Computed properties of BeCd3TeS3 (Amm2)

This crystal was modelled from BeHg3Te4 (Amm2; itself made from HgTe by substitution) by replacing 75% of the Te by S in an ordered pattern, then replacing Hg by Cd.

Method
We optimised the atoms and lattice with plane-wave HSE06 in VASP, keeping the symmetry. For comparison we relaxed it with r2SCAN (VASP) and the machine-learned potential PET-OMAD-S+D3(BJ).

Computing times, on virtual CPUs of a shared Intel Xeon server
Method | k-points | One run
HSE06 (VASP) | 3×2×2 | 4.9 min on 1 CPU
r2SCAN (VASP) | 6×4×4 | 3.4 min on 2 CPUs
SCAN (VASP) | 6×4×4 | 5.1 min on 1 CPU
PBEsol0 (VASP) | 4×2×2 | 2.1 min on 4 CPUs
HSE06+BSE (VASP) | 8×5×5 | 40 min on 16 CPUs
PET-OMAD-S+D3(BJ) | n/a | under 1 s on 1 CPU
One run is the wall time to compute the 8-atom cell from scratch, at fixed geometry with those k-points, plus any analysis of its bands, orbitals and charges, which differs between methods. Semilocal runs correct the energies, forces and stresses of HSE06 (VASP) for a coarse k-mesh, and a single run's time leaves them out. The time of a method with +BSE in its name includes its semilocal bands and screening, but not the run whose gap it borrows.

Spin-orbit coupling is left out of the properties listed below, though the crystal holds Te. The formation energy's elemental references include the S8 molecule. Optical values are for the mean permittivity over polarisations, from direct transitions, broadened by 0.1 eV or more, and lack excitons, local fields and phonons. They have a k-mesh of their own (10×8×8), which can leave them a few per cent off. For HSE06 they come from its own bands, often on a coarser mesh. The onset of absorption is not the band gap. In tests on known crystals, it was typically 23% too low in PBEsol and 8% too low in r2SCAN, but 9% too high with the hybrid HSE06. In tests on transparent crystals, the index at 589 nm was typically 11% too high in PBEsol and 6% too high in r2SCAN, and 3 or 4% off with the hybrid HSE06. The HSE06 k-mesh is coarse, which can put its gap about 0.1 eV off.

Structure
The crystal is orthorhombic, Amm2 (No. 38), with a = 4.133 Å, b = 8.121 Å, c = 11.710 Å. Its sites are Be 2b (1/2, 0, 0.0168); S 4e (1/2, 0.222, 0.1125), 2a (0, 0, 0.3793); Te 2a (0, 0, 0.8954); Cd 4d (0, 0.238, 0.2412), 2b (1/2, 0, 0.5011).

Stability
At 0 K, PBEsol in the program VASP finds no imaginary vibration at the zone centre.

Properties
Property | HSE06 | r2SCAN | PET-OMAD-S+D3(BJ)
Band gap (eV) | 2.02 | 1.51 | n/a
Formation energy (eV/atom) | −0.711 | −0.747 | −0.611
Volume per atom (Å³) | 24.56 | 24.58 | 23.13
Onset of strong absorption (10 per μm), in eV | 3.69 | 3.21 | n/a
Reflectance at 589 nm (%) | 18.4 | 20.6 | n/a

In HSE06 the gap is direct; the valence edge is mainly Te p and S p; the conduction edge is mainly Cd s and S s. PBEsol+D3(BJ) in the program GPAW disagrees on the band gap, giving 0.95 eV. All-electron PBEsol in the program Elk disagrees on the band gap, giving 0.96 eV.